Ni4AgCuIn2 (Pm)

Ni4AgCuIn2 was modelled from Ni4AgCuSn2 (Pm; itself made from Ni3Sn by substitution) by replacing Sn by In.

How was it computed?
Structure relaxed by PBEsol in a DFT program. Relaxed separately: the machine-learned potential PET-OMat-S.

Computing times, on virtual CPUs of a shared Intel Xeon (Granite Rapids) server
Method | k-points | One run
PBEsol | 8×9×8 | 2.2 min on 4 CPUs
r2SCAN | 8×9×8 | 5.5 min on 2 CPUs
PET-OMat-S | n/a | under 1 s on 1 CPU
One run is the wall time to compute the 8-atom cell from scratch, at fixed geometry with those k-points, plus any analysis of its bands, orbitals and charges, which differs between methods.

The density of states is a broadened average over interpolated bands, and can be 20% or more from the value at the Fermi level itself. The properties listed below are for a state with no moment on Ni.

Where are the atoms?
{"space_group": "Pm (No. 6)", "abc_angstrom": [5.324, 4.303, 5.383], "angles": [90, 119.04, 90], "sites": [["Ni", "1b", 0.8331, 0.5, 0.6752], ["Ni", "1a", 0.6843, 0, 0.8525], ["Ni", "1b", 0.8374, 0.5, 0.1511], ["Ni", "1a", 0.1531, 0, 0.3221], ["Cu", "1b", 0.3148, 0.5, 0.1592], ["Ag", "1a", 0.165, 0, 0.8446], ["In", "1b", 0.3406, 0.5, 0.653], ["In", "1a", 0.6715, 0, 0.3424]]}

What is known of its stability?
At 0 K, PET-OMat-S finds no imaginary vibration in a supercell of 64 atoms.

What does the calculation predict?
Property | PBEsol | PET-OMat-S
Formation energy (eV/atom) | −0.027 | −0.002
Volume per atom (Å³) | 13.48 | 14.11
Bulk modulus (GPa) | n/a | 131
Density of states at E_F (states/eV per atom) | 0.52 | n/a

It has no band gap in PBEsol, and the states at the Fermi level are mainly Ni d.